Zr4CoSb (P4/mcc)

The starting structure is that of Hf4CoP (P4/mcc), with P replaced by Sb, and Hf replaced by Zr.

Method
VASP relaxed the atoms and the lattice in PBE, with PBE PAW potentials (Co, Zr_sv, Sb), a 520 eV cutoff, Gaussian smearing of 0.1 eV and 4×4×5 k-points along the computed cell's own vectors. The spins are collinear and spin–orbit coupling is left out, so no moment has an orbital part. An atom's moment is the part within a sphere round it, so the atoms' moments needn't add up to the cell's.

Computing times, on virtual CPUs of a shared server
Method | k-points | Work | Runs | Total CPU time
PBE (VASP) | 4×4×5 | 1 cell of 12 atoms, relaxed | 7 | 5.2 h
A total includes any relaxation, mostly from another method's geometry, and further runs for band edges, spin states, other properties or references, whose cells and meshes can differ.

The PBE formation energy is against the pure elements, each relaxed by the same method, and has no fitted corrections. In a test on known compounds, such values lay typically 0.05 eV per atom from measured enthalpies, and over 0.18 in one case of ten. It doesn't show whether the crystal is stable against other compounds.

Structure
The crystal is tetragonal, P4/mcc (No. 124), with a = 6.623 Å, c = 5.715 Å. These and the sites are of the conventional cell, and the computed one has 12 atoms.

Element | Site | Position | Spin moment in PBE (μB)
Co | 2a | 0, 0, 1/4 | 0.00
Zr | 8m | 0.1409, 0.3190, 0 | 0.00
Sb | 2c | 1/2, 1/2, 1/4 | 0.00

Results
Property | Method and value
Net spin moment of the 12-atom cell | PBE gives 0.00 μB
Formation energy | PBE gives −0.388 eV/atom
Volume | PBE gives 20.89 Å³ per atom

In PBE the state given has no atom with a moment of 0.1 μB or more, and no gap or one of under 0.1 eV. Its spins started with sizes of 2.5 μB on Co. The crystal was first relaxed from a start with parallel spins, and two other patterns of signs were then tried at that geometry. Both ended with much the same moments as the first. An order that wasn't tried may lie lower. The relaxation kept the symmetry of the atoms and their starting spins. Any distortions of under 0.02 Å were then averaged out.